Relaxed structures: In4PbTe3

The amount of Br in In4PbTe3 was varied, by putting it in place of one Te atom (10-fold site) in cells of 32 and 16 atoms. In each cell the atoms and the lattice relaxed.

In4PbTe3 (I4/mcm), relaxed in optB88-vdW (CP2K):
{"group": "I4/mcm", "cell": {"a": 8.957, "c": 13.199}, "sites": [["In", "16l", 0.1463, 0.3537, 0.1625], ["Pb", "4c", 0, 0, 0], ["Te", "4a", 0, 0, 0.25], ["Te", "8h", 0.1631, 0.3369, 0.5]]}

Br substituting for Te (10-fold site) in In4PbTe3 (I4/mcm), 8.33% Br, relaxed in r2SCAN (VASP):
{"group": "P422", "cell": {"a": 8.831, "c": 12.892}, "sites": [["Br", "1a", 0, 0, 0], ["In", "8p", 0.1488, 0.3543, 0.4162], ["In", "8p", 0.1522, 0.3588, 0.0861], ["Pb", "2g", 0, 0, 0.254], ["Pb", "2h", 0.5, 0.5, 0.2526], ["Te", "1b", 0, 0, 0.5], ["Te", "1c", 0.5, 0.5, 0], ["Te", "1d", 0.5, 0.5, 0.5], ["Te", "8p", 0.1649, 0.3354, 0.7505]]}

Br substituting for Te (10-fold site) in In4PbTe3 (I4/mcm), 8.33% Br, relaxed in PBEsol (VASP):
{"group": "P422", "cell": {"a": 8.665, "c": 12.596}, "sites": [["Br", "1a", 0, 0, 0], ["In", "8p", 0.1486, 0.3539, 0.4163], ["In", "8p", 0.1516, 0.3577, 0.0856], ["Pb", "2g", 0, 0, 0.2518], ["Pb", "2h", 0.5, 0.5, 0.252], ["Te", "1b", 0, 0, 0.5], ["Te", "1c", 0.5, 0.5, 0], ["Te", "1d", 0.5, 0.5, 0.5], ["Te", "8p", 0.1594, 0.3401, 0.7505]]}

Br substituting for Te (10-fold site) in In4PbTe3 (I4/mcm), 8.33% Br, relaxed in optB88-vdW (CP2K):
{"group": "P422", "cell": {"a": 8.959, "c": 13.167}, "sites": [["Br", "1a", 0, 0, 0], ["In", "8p", 0.1486, 0.354, 0.4149], ["In", "8p", 0.1512, 0.3577, 0.0867], ["Pb", "2g", 0, 0, 0.2532], ["Pb", "2h", 0.5, 0.5, 0.252], ["Te", "1b", 0, 0, 0.5], ["Te", "1c", 0.5, 0.5, 0], ["Te", "1d", 0.5, 0.5, 0.5], ["Te", "8p", 0.1632, 0.3365, 0.7509]]}

Br substituting for Te (10-fold site) in In4PbTe3 (I4/mcm), 16.7% Br, relaxed in r2SCAN (VASP):
{"group": "I422", "cell": {"a": 8.863, "c": 12.756}, "sites": [["Br", "2a", 0, 0, 0], ["In", "16k", 0.1419, 0.3498, 0.4144], ["Pb", "4e", 0, 0, 0.2501], ["Te", "2b", 0, 0, 0.5], ["Te", "8j", 0.1642, 0.3358, 0.75]]}

Br substituting for Te (10-fold site) in In4PbTe3 (I4/mcm), 16.7% Br, relaxed in PBEsol (VASP):
{"group": "I422", "cell": {"a": 8.681, "c": 12.442}, "sites": [["Br", "2a", 0, 0, 0], ["In", "16k", 0.143, 0.3509, 0.4154], ["Pb", "4e", 0, 0, 0.2484], ["Te", "2b", 0, 0, 0.5], ["Te", "8j", 0.1585, 0.3415, 0.75]]}

Br substituting for Te (10-fold site) in In4PbTe3 (I4/mcm), 16.7% Br, relaxed in optB88-vdW (CP2K):
{"group": "I422", "cell": {"a": 8.998, "c": 13.076}, "sites": [["Br", "2a", 0, 0, 0], ["In", "16k", 0.1421, 0.3496, 0.4123], ["Pb", "4e", 0, 0, 0.2498], ["Te", "2b", 0, 0, 0.5], ["Te", "8j", 0.1634, 0.3366, 0.75]]}
